Relaxed structures: Sc5Bi4Se

Films of Sc5Bi4Se were cut with (001), (100) or (110) faces. Each has the bulk's composition, and bare surfaces. Indices refer to the conventional cell of the ordered crystal (I4/mmm). The in-plane lattice was held at the bulk's, and all atoms relaxed.

The (001) surface of Sc5Bi4Se (I4/mmm), 14.6 Å film, relaxed in r2SCAN:
10
Lattice="4.1861 0 0 0 4.1861 0 0 0 24.7948" pbc="T T F"
Bi 0 0 6.403
Sc 2.093 2.093 6.644
Bi 2.093 2.093 9.513
Sc 0 0 9.616
Se 0 0 12.397
Sc 2.093 2.093 12.397
Sc 0 0 15.178
Bi 2.093 2.093 15.282
Sc 2.093 2.093 18.151
Bi 0 0 18.391

The (001) surface of Sc5Bi4Se (I4/mmm), 14.6 Å film, relaxed in PBEsol:
10
Lattice="4.1353 0 0 0 4.1353 0 0 0 24.7948" pbc="T T F"
Bi 0 0 6.474
Sc 2.068 2.068 6.693
Bi 2.068 2.068 9.532
Sc 0 0 9.682
Se 0 0 12.397
Sc 2.068 2.068 12.397
Sc 0 0 15.113
Bi 2.068 2.068 15.263
Sc 2.068 2.068 18.102
Bi 0 0 18.32

The (100) surface of Sc5Bi4Se (I4/mmm), 8.3 Å film, relaxed in r2SCAN:
40
Lattice="29.4875 0 0 0 4.1861 0 0 0 19.2035" pbc="T T F"
Bi 11.876 2.093 6.095
Bi 17.612 2.093 6.095
Bi 5.789 2.093 6.174
Bi 23.698 2.093 6.174
Se 0 2.093 6.695
Sc 8.832 2.093 6.69
Sc 20.656 2.093 6.69
Sc 2.807 2.093 6.863
Sc 14.744 2.093 6.919
Sc 26.68 2.093 6.863
Sc 11.948 0 8.243
Sc 17.54 0 8.243
Sc 5.904 0 8.326
Sc 23.583 0 8.326
Sc 0 0 8.562
Bi 8.897 0 8.632
Se 14.744 0 8.62
Bi 20.591 0 8.632
Bi 2.94 0 8.78
Bi 26.547 0 8.78
Bi 11.804 2.093 10.424
Bi 17.684 2.093 10.424
Se 0 2.093 10.583
Bi 5.847 2.093 10.572
Sc 14.744 2.093 10.641
Bi 23.641 2.093 10.572
Sc 8.839 2.093 10.877
Sc 20.648 2.093 10.877
Sc 2.796 2.093 10.961
Sc 26.692 2.093 10.961
Sc 0 0 12.284
Sc 11.937 0 12.341
Sc 17.551 0 12.341
Sc 5.912 0 12.514
Se 14.744 0 12.508
Sc 23.576 0 12.514
Bi 8.954 0 13.03
Bi 20.533 0 13.03
Bi 2.868 0 13.109
Bi 26.619 0 13.109

The (100) surface of Sc5Bi4Se (I4/mmm), 8.3 Å film, relaxed in PBEsol:
40
Lattice="29.1487 0 0 0 4.1353 0 0 0 19.2035" pbc="T T F"
Bi 11.725 2.068 6.093
Bi 17.424 2.068 6.093
Bi 5.714 2.068 6.179
Bi 23.435 2.068 6.179
Se 0 2.068 6.745
Sc 8.724 2.068 6.713
Sc 20.425 2.068 6.713
Sc 2.728 2.068 6.903
Sc 14.574 2.068 6.942
Sc 26.421 2.068 6.903
Sc 11.848 0 8.266
Sc 17.3 0 8.266
Sc 5.857 0 8.351
Sc 23.292 0 8.351
Sc 0 0 8.632
Se 14.574 0 8.629
Bi 8.816 0 8.667
Bi 20.333 0 8.667
Bi 2.927 0 8.816
Bi 26.222 0 8.816
Bi 11.648 2.068 10.388
Bi 17.501 2.068 10.388
Bi 5.759 2.068 10.537
Bi 23.39 2.068 10.537
Se 0 2.068 10.574
Sc 14.574 2.068 10.572
Sc 2.726 2.068 10.938
Sc 8.718 2.068 10.852
Sc 20.431 2.068 10.852
Sc 26.423 2.068 10.938
Sc 0 0 12.262
Sc 11.846 0 12.3
Sc 17.302 0 12.3
Sc 5.851 0 12.491
Se 14.574 0 12.458
Sc 23.298 0 12.491
Bi 8.86 0 13.025
Bi 20.288 0 13.025
Bi 2.849 0 13.11
Bi 26.3 0 13.11

The (110) surface of Sc5Bi4Se (I4/mmm), 11.7 Å film, relaxed in r2SCAN:
40
Lattice="5.9201 0 0 -2.9601 14.7437 0 0 0 21.7731" pbc="T T F"
Bi 2.96 2.849 6.178
Bi 0 5.821 6.185
Bi 2.96 8.923 6.185
Bi 0 11.895 6.178
Sc 2.96 5.908 6.582
Sc 0 8.836 6.582
Se 0 0 6.692
Sc 0 2.784 6.661
Sc 2.96 11.959 6.661
Sc 2.96 0 6.886
Sc 2.96 2.805 9.291
Sc 0 5.933 9.269
Sc 2.96 8.811 9.269
Sc 0 11.939 9.291
Sc 0 0 9.457
Se 2.96 0 9.526
Bi 0 2.94 9.514
Bi 2.96 5.829 9.474
Bi 0 8.915 9.474
Bi 2.96 11.804 9.514
Se 0 0 12.247
Sc 2.96 0 12.316
Bi 2.96 2.94 12.259
Bi 0 5.829 12.299
Bi 2.96 8.915 12.299
Bi 0 11.804 12.259
Sc 0 2.805 12.483
Sc 2.96 5.933 12.504
Sc 0 8.811 12.504
Sc 2.96 11.939 12.483
Sc 0 0 14.887
Se 2.96 0 15.081
Sc 2.96 2.784 15.112
Sc 0 11.959 15.112
Sc 0 5.908 15.191
Sc 2.96 8.836 15.191
Bi 0 2.849 15.595
Bi 2.96 5.821 15.588
Bi 0 8.923 15.588
Bi 2.96 11.895 15.595

The (110) surface of Sc5Bi4Se (I4/mmm), 11.7 Å film, relaxed in PBEsol:
40
Lattice="5.8482 0 0 -2.9241 14.5744 0 0 0 21.7731" pbc="T T F"
Bi 2.924 2.831 6.216
Bi 0 5.746 6.214
Bi 2.924 8.829 6.214
Bi 0 11.743 6.216
Sc 2.924 5.847 6.643
Sc 0 8.727 6.643
Se 0 0 6.72
Sc 0 2.73 6.716
Sc 2.924 11.844 6.716
Sc 2.924 0 6.929
Sc 2.924 2.744 9.29
Sc 0 5.88 9.259
Sc 2.924 8.694 9.259
Sc 0 11.83 9.29
Sc 0 0 9.468
Se 2.924 0 9.55
Bi 0 2.92 9.55
Bi 2.924 5.746 9.519
Bi 0 8.828 9.519
Bi 2.924 11.654 9.55
Se 0 0 12.223
Bi 2.924 2.92 12.223
Bi 0 11.654 12.223
Sc 2.924 0 12.305
Bi 0 5.746 12.254
Bi 2.924 8.828 12.254
Sc 0 2.744 12.483
Sc 2.924 5.88 12.514
Sc 0 8.694 12.514
Sc 2.924 11.83 12.483
Sc 0 0 14.844
Se 2.924 0 15.053
Sc 2.924 2.73 15.057
Sc 0 5.847 15.131
Sc 2.924 8.727 15.131
Sc 0 11.844 15.057
Bi 0 2.831 15.557
Bi 2.924 5.746 15.559
Bi 0 8.829 15.559
Bi 2.924 11.743 15.557
